Relaxed structures: W3MoSi8

One point defect at a time was put into W3MoSi8: Si vacancy (site 2 of 3); Si vacancy (site 3 of 3). The perfect cell has 36 atoms. Its lattice was held, and the atoms relaxed.

A neutral Si vacancy (site 2 of 3) in W3MoSi8 (Immm), 36-atom cell, relaxed in PBE (VASP):
{"group": "Imm2", "cell": {"a": 9.127, "b": 13.69, "c": 7.869}, "sites": [["Mo", "2a", 0, 0, 0.5005], ["Mo", "4d", 0, 0.3292, 0.5032], ["Si", "2a", 0, 0, 0.1663], ["Si", "2a", 0, 0, 0.8311], ["Si", "2b", 0, 0.5, 0.6498], ["Si", "4c", 0.2344, 0.5, 0.1706], ["Si", "4c", 0.2491, 0, 0.3337], ["Si", "4d", 0, 0.1669, 0.6663], ["Si", "4d", 0, 0.1671, 0.3331], ["Si", "4d", 0, 0.3336, 0.8328], ["Si", "4d", 0, 0.3432, 0.1709], ["Si", "8e", 0.2453, 0.3363, 0.3349], ["Si", "8e", 0.2494, 0.3329, 0.6661], ["W", "2b", 0, 0.5, 0.9872], ["W", "4c", 0.2434, 0, 0.0025], ["W", "4d", 0, 0.1675, 0.0007], ["W", "8e", 0.2497, 0.1673, 0.4997]]}

A neutral Si vacancy (site 3 of 3) in W3MoSi8 (Immm), 36-atom cell, relaxed in PBE (VASP):
{"group": "Imm2", "cell": {"a": 9.127, "b": 13.69, "c": 7.869}, "sites": [["Mo", "2a", 0, 0, 0.4872], ["Mo", "4d", 0, 0.3324, 0.5006], ["Si", "2a", 0, 0, 0.1492], ["Si", "2b", 0, 0.5, 0.3323], ["Si", "2b", 0, 0.5, 0.6653], ["Si", "4c", 0.2352, 0, 0.6699], ["Si", "4c", 0.2495, 0, 0.3334], ["Si", "4d", 0, 0.1566, 0.6703], ["Si", "4d", 0, 0.1663, 0.3336], ["Si", "4d", 0, 0.3331, 0.1671], ["Si", "4d", 0, 0.3332, 0.8325], ["Si", "8e", 0.246, 0.1635, 0.8351], ["Si", "8e", 0.2496, 0.3329, 0.6662], ["W", "2b", 0, 0.5, 0.0009], ["W", "4c", 0.2441, 0.5, 0.5025], ["W", "4d", 0, 0.1707, 0.0031], ["W", "8e", 0.2493, 0.3329, 0]]}
